Relaxed structures: LiCd

In LiCd, one Li atom in 16 was replaced by Mn or Ga. All runs used one cell of 32 atoms, in which the atoms and the lattice relaxed.

LiCd (Fd-3m), relaxed in LDA (GPAW):
{"group": "Fd-3m", "origin": 2, "cell": {"a": 6.476}, "sites": [["Cd", "8a", 0.125, 0.125, 0.125], ["Li", "8b", 0.125, 0.125, 0.625]]}

Mn substituting for Li in LiCd (Fd-3m), 1 in 16, spin-polarized, relaxed in LDA (GPAW):
{"group": "F-43m", "cell": {"a": 12.918}, "sites": [["Cd", "4a", 0, 0, 0], ["Cd", "4b", 0, 0, 0.5], ["Cd", "16e", 0.1251, 0.1251, 0.1251], ["Cd", "16e", 0.1253, 0.1253, 0.6253], ["Cd", "24g", 0.0017, 0.25, 0.75], ["Li", "4c", 0.25, 0.25, 0.25], ["Li", "16e", 0.1246, 0.1246, 0.8754], ["Li", "16e", 0.1252, 0.1252, 0.3748], ["Li", "24f", 0, 0, 0.2506], ["Mn", "4d", 0.25, 0.25, 0.75]]}

Ga substituting for Li in LiCd (Fd-3m), 1 in 16, relaxed in LDA (GPAW):
{"group": "F-43m", "cell": {"a": 12.958}, "sites": [["Cd", "4a", 0, 0, 0], ["Cd", "4b", 0, 0, 0.5], ["Cd", "16e", 0.1239, 0.1239, 0.1239], ["Cd", "16e", 0.1256, 0.1256, 0.6256], ["Cd", "24g", 0.003, 0.25, 0.25], ["Ga", "4d", 0.25, 0.25, 0.75], ["Li", "4c", 0.25, 0.25, 0.25], ["Li", "16e", 0.1245, 0.1245, 0.3755], ["Li", "16e", 0.1265, 0.1265, 0.8735], ["Li", "24f", 0, 0, 0.2498]]}
